Monoclinic Cd2Zn8Se7STe2 from first principles

Cd2Zn8Se7STe2 was built from CdZn4Se4Te (Imm2; itself made from Zn5Se4Te by substitution) by replacing 12.5% of the Se by S in an ordered pattern.

How was it computed?
VASP relaxed the cell in r2SCAN, with PBE PAW potentials (S, Zn, Se, Cd, Te), a 450 eV cutoff, Gaussian smearing of 0.02 eV. That geometry also served for the hybrid HSE06 (VASP).

Computing times, on virtual CPUs of a shared Intel Xeon server
Method | k-points | One run
r2SCAN (VASP) | 4×4×4 | 6.8 min on 16 CPUs
HSE06 (VASP) | 2×2×2 | 8.4 min on 16 CPUs
One run is the wall time to compute the 20-atom cell from scratch, at fixed geometry with those k-points, plus any analysis of its bands, orbitals and charges, which differs between methods.

Spin-orbit coupling is left out of the properties listed below, though the crystal holds Te. The formation energy's elemental references include the S8 molecule.

Where are the atoms?
data_Cd2Zn8Se7STe2
_symmetry_space_group_name_H-M 'C2'
_symmetry_Int_Tables_number 5
_cell_length_a 5.807
_cell_length_b 29.217
_cell_length_c 5.805
_cell_angle_alpha 90
_cell_angle_beta 90.26
_cell_angle_gamma 90
loop_
_atom_site_label
_atom_site_fract_x
_atom_site_fract_y
_atom_site_fract_z
Zn1 0.2587 0.0635 0.2592
Zn2 0.2563 0.1531 0.7434
Zn3 0.2491 0.2471 0.2488
Zn4 0.2492 0.3412 0.7487
S1 0 0.6089 0.5
Se1 0 0.1083 0
Se2 0 0.2002 0.5
Se3 0 0.7002 0
Se4 0 0.7941 0.5
Se5 0 0.2945 0
Se6 0 0.3886 0.5
Se7 0 0.8876 0
Cd1 0.2521 0.4447 0.2473
Te1 0 0.009 0.5
Te2 0 0.5092 0

What does the calculation predict?
Property | Method and value
Band gap (eV) | r2SCAN gives 1.10, HSE06 gives 1.55
Formation energy (eV/atom) | r2SCAN gives −0.760
Volume per atom (Å³) | r2SCAN gives 24.62
Harmonic-mean electron mass (m_e) | r2SCAN gives 0.119

In r2SCAN the gap is indirect; the valence edge is mainly Te p; the conduction edge is mainly Zn s and Se s. Local-orbital LDA in the program SIESTA disagrees on the band gap, giving 0.47 eV. PBEsol in the program VASP disagrees on the band gap, giving 0.58 eV.

What is known of its stability?
At 0 K, the machine-learned potential SevenNet-l3i5 finds no imaginary vibration in a supercell of 80 atoms.